Relaxed structures: Y3Ru3Zn8

In Y3Ru3Zn8, one Ru atom in 6 (8-fold site) was replaced by Mn or Au. All runs used one cell of 28 atoms, in which the atoms and the lattice relaxed.

Y3Ru3Zn8 (C2/m), relaxed in PBEsol:
{"group": "C2/m", "cell": {"a": 13.138, "b": 8.94, "c": 4.226, "beta": 108.76}, "sites": [["Ru", "2b", 0, 0.5, 0], ["Ru", "4h", 0, 0.3266, 0.5], ["Y", "2a", 0, 0, 0], ["Y", "4i", 0.1972, 0.5, 0.6977], ["Zn", "8j", 0.1308, 0.2805, 0.131], ["Zn", "8j", 0.1558, 0.1406, 0.6562]]}

Y3Ru3Zn8 (C2/m), relaxed in HSE06:
{"group": "C2/m", "cell": {"a": 13.162, "b": 9.132, "c": 4.333, "beta": 109.17}, "sites": [["Ru", "2b", 0, 0.5, 0], ["Ru", "4h", 0, 0.3322, 0.5], ["Y", "2a", 0, 0, 0], ["Y", "4i", 0.1951, 0.5, 0.6959], ["Zn", "8j", 0.1266, 0.2812, 0.1268], ["Zn", "8j", 0.1517, 0.142, 0.6519]]}

Mn substituting for Ru (8-fold site) in Y3Ru3Zn8 (C2/m), 1 in 6, spin-polarized, relaxed in PBEsol:
{"group": "C2/m", "cell": {"a": 13.147, "b": 8.886, "c": 8.476, "beta": 108.77}, "sites": [["Mn", "2d", 0, 0.5, 0.5], ["Ru", "2b", 0, 0.5, 0], ["Ru", "8j", 0.0003, 0.3322, 0.2533], ["Y", "2a", 0, 0, 0], ["Y", "2c", 0, 0, 0.5], ["Y", "4i", 0.1986, 0.5, 0.3472], ["Y", "4i", 0.1997, 0.5, 0.8523], ["Zn", "8j", 0.129, 0.2846, 0.5646], ["Zn", "8j", 0.1303, 0.2798, 0.0651], ["Zn", "8j", 0.1543, 0.1417, 0.8258], ["Zn", "8j", 0.1559, 0.1416, 0.3294]]}

Mn substituting for Ru (8-fold site) in Y3Ru3Zn8 (C2/m), 1 in 6, spin-polarized, relaxed in r2SCAN:
{"group": "C2/m", "cell": {"a": 13.281, "b": 8.96, "c": 8.568, "beta": 108.78}, "sites": [["Mn", "2d", 0, 0.5, 0.5], ["Ru", "2b", 0, 0.5, 0], ["Ru", "8j", 0.0003, 0.329, 0.2506], ["Y", "2a", 0, 0, 0], ["Y", "2c", 0, 0, 0.5], ["Y", "4i", 0.1976, 0.5, 0.3459], ["Y", "4i", 0.1989, 0.5, 0.8522], ["Zn", "8j", 0.1285, 0.2814, 0.5641], ["Zn", "8j", 0.1299, 0.2793, 0.0648], ["Zn", "8j", 0.1539, 0.1419, 0.8261], ["Zn", "8j", 0.1563, 0.1416, 0.3289]]}

Mn substituting for Ru (8-fold site) in Y3Ru3Zn8 (C2/m), 1 in 6, spin-polarized, relaxed in HSE06:
{"group": "C2/m", "cell": {"a": 13.234, "b": 9.142, "c": 8.724, "beta": 109.19}, "sites": [["Mn", "2d", 0, 0.5, 0.5], ["Ru", "2b", 0, 0.5, 0], ["Ru", "8j", 0.0003, 0.3315, 0.2492], ["Y", "2a", 0, 0, 0], ["Y", "2c", 0, 0, 0.5], ["Y", "4i", 0.1943, 0.5, 0.3427], ["Y", "4i", 0.1946, 0.5, 0.8511], ["Zn", "8j", 0.1254, 0.2789, 0.0628], ["Zn", "8j", 0.1258, 0.2785, 0.5621], ["Zn", "8j", 0.1516, 0.1423, 0.8254], ["Zn", "8j", 0.1543, 0.1411, 0.3269]]}

Au substituting for Ru (8-fold site) in Y3Ru3Zn8 (C2/m), 1 in 6, relaxed in PBEsol:
{"group": "C2/m", "cell": {"a": 13.116, "b": 8.912, "c": 8.602, "beta": 109.18}, "sites": [["Au", "2d", 0, 0.5, 0.5], ["Ru", "2b", 0, 0.5, 0], ["Ru", "8j", 0.0007, 0.3243, 0.2438], ["Y", "2a", 0, 0, 0], ["Y", "2c", 0, 0, 0.5], ["Y", "4i", 0.1966, 0.5, 0.3445], ["Y", "4i", 0.1968, 0.5, 0.8521], ["Zn", "8j", 0.1307, 0.2779, 0.5648], ["Zn", "8j", 0.1307, 0.2783, 0.0654], ["Zn", "8j", 0.1561, 0.1412, 0.8282], ["Zn", "8j", 0.1584, 0.1403, 0.3288]]}

Au substituting for Ru (8-fold site) in Y3Ru3Zn8 (C2/m), 1 in 6, relaxed in r2SCAN:
{"group": "C2/m", "cell": {"a": 13.239, "b": 8.982, "c": 8.657, "beta": 109.12}, "sites": [["Au", "2d", 0, 0.5, 0.5], ["Ru", "2b", 0, 0.5, 0], ["Ru", "8j", 0.0008, 0.3227, 0.244], ["Y", "2a", 0, 0, 0], ["Y", "2c", 0, 0, 0.5], ["Y", "4i", 0.1959, 0.5, 0.344], ["Y", "4i", 0.1964, 0.5, 0.8521], ["Zn", "8j", 0.1295, 0.2779, 0.5642], ["Zn", "8j", 0.1295, 0.278, 0.0647], ["Zn", "8j", 0.1555, 0.1416, 0.8278], ["Zn", "8j", 0.1582, 0.1408, 0.3287]]}

Au substituting for Ru (8-fold site) in Y3Ru3Zn8 (C2/m), 1 in 6, relaxed in HSE06:
{"group": "C2/m", "cell": {"a": 13.121, "b": 9.172, "c": 8.803, "beta": 109.67}, "sites": [["Au", "2d", 0, 0.5, 0.5], ["Ru", "2b", 0, 0.5, 0], ["Ru", "8j", 0.0002, 0.3304, 0.2451], ["Y", "2a", 0, 0, 0], ["Y", "2c", 0, 0, 0.5], ["Y", "4i", 0.193, 0.5, 0.3421], ["Y", "4i", 0.1944, 0.5, 0.8513], ["Zn", "8j", 0.1253, 0.2787, 0.0628], ["Zn", "8j", 0.1266, 0.2777, 0.5626], ["Zn", "8j", 0.1513, 0.142, 0.8256], ["Zn", "8j", 0.154, 0.1409, 0.3268]]}
